Relaxed structures: Pd3Ag2Sb

In Pd3Ag2Sb, a fraction x of the Ag atoms was replaced by Cu. Every composition used one cell of 12 atoms with 4 of these sites, and the atoms and the lattice relaxed.

Pd3Ag2Sb (P2/m), relaxed in PBEsol:
{"group": "P2/m", "cell": {"a": 4.203, "b": 3.746, "c": 6.53, "beta": 108.71}, "sites": [["Ag", "2n", 0.1746, 0.5, 0.3493], ["Pd", "1a", 0, 0, 0], ["Pd", "2m", 0.3408, 0, 0.6813], ["Sb", "1e", 0.5, 0.5, 0]]}

Pd6CuAg3Sb2 (Cm), relaxed in HSE06 (doubtful: it relaxed to a cell whose proportions differ from the given one's by over 8%):
{"group": "Cm", "cell": {"a": 8.656, "b": 7.084, "c": 6.748, "beta": 107.93}, "sites": [["Ag", "2a", 0.1592, 0.5, 0.6356], ["Ag", "2a", 0.1654, 0, 0.6528], ["Ag", "2a", 0.3358, 0, 0.3472], ["Cu", "2a", 0.3412, 0.5, 0.3615], ["Pd", "4b", 0.0758, 0.2471, 0.3099], ["Pd", "4b", 0.2515, 0.2849, 0.0073], ["Pd", "4b", 0.422, 0.2558, 0.6848], ["Sb", "2a", 0.0145, 0, 0.9998], ["Sb", "2a", 0.4853, 0, 0.9992]]}

Pd3CuAgSb (Pm), relaxed in PBEsol:
{"group": "Pm", "cell": {"a": 4.058, "b": 3.812, "c": 6.291, "beta": 108.78}, "sites": [["Ag", "1b", 0.1753, 0.5, 0.351], ["Cu", "1b", 0.8272, 0.5, 0.6543], ["Pd", "1a", 0.3368, 0, 0.6733], ["Pd", "1a", 0.6678, 0, 0.336], ["Pd", "1a", 0.9964, 0, 0.9926], ["Sb", "1b", 0.4964, 0.5, 0.9928]]}

Pd3CuAgSb (Pm), relaxed in HSE06:
{"group": "Pm", "cell": {"a": 4.166, "b": 3.766, "c": 6.402, "beta": 108.9}, "sites": [["Ag", "1b", 0.1765, 0.5, 0.3532], ["Cu", "1b", 0.8262, 0.5, 0.6525], ["Pd", "1a", 0.3403, 0, 0.6802], ["Pd", "1a", 0.6636, 0, 0.3274], ["Pd", "1a", 0.996, 0, 0.9921], ["Sb", "1b", 0.4973, 0.5, 0.9946]]}

Pd6Cu3AgSb2 (Cm), relaxed in HSE06:
{"group": "Cm", "cell": {"a": 8.249, "b": 7.515, "c": 6.295, "beta": 108.97}, "sites": [["Ag", "2a", 0.1622, 0.5, 0.6451], ["Cu", "2a", 0.1612, 0, 0.6498], ["Cu", "2a", 0.337, 0.5, 0.3465], ["Cu", "2a", 0.3373, 0, 0.3522], ["Pd", "4b", 0.0813, 0.2367, 0.3268], ["Pd", "4b", 0.2512, 0.2382, 0.0034], ["Pd", "4b", 0.417, 0.247, 0.6697], ["Sb", "2a", 0.007, 0.5, 0.0126], ["Sb", "2a", 0.4964, 0.5, 0.9941]]}

Pd3Cu2Sb (P2/m), relaxed in PBEsol:
{"group": "P2/m", "cell": {"a": 3.971, "b": 3.756, "c": 6.163, "beta": 108.76}, "sites": [["Cu", "2n", 0.176, 0.5, 0.3522], ["Pd", "1a", 0, 0, 0], ["Pd", "2m", 0.3315, 0, 0.6626], ["Sb", "1e", 0.5, 0.5, 0]]}

Pd3Cu2Sb (P2/m), relaxed in HSE06:
{"group": "P2/m", "cell": {"a": 4.057, "b": 3.737, "c": 6.234, "beta": 108.92}, "sites": [["Cu", "2n", 0.1758, 0.5, 0.352], ["Pd", "1a", 0, 0, 0], ["Pd", "2m", 0.3338, 0, 0.6673], ["Sb", "1e", 0.5, 0.5, 0]]}
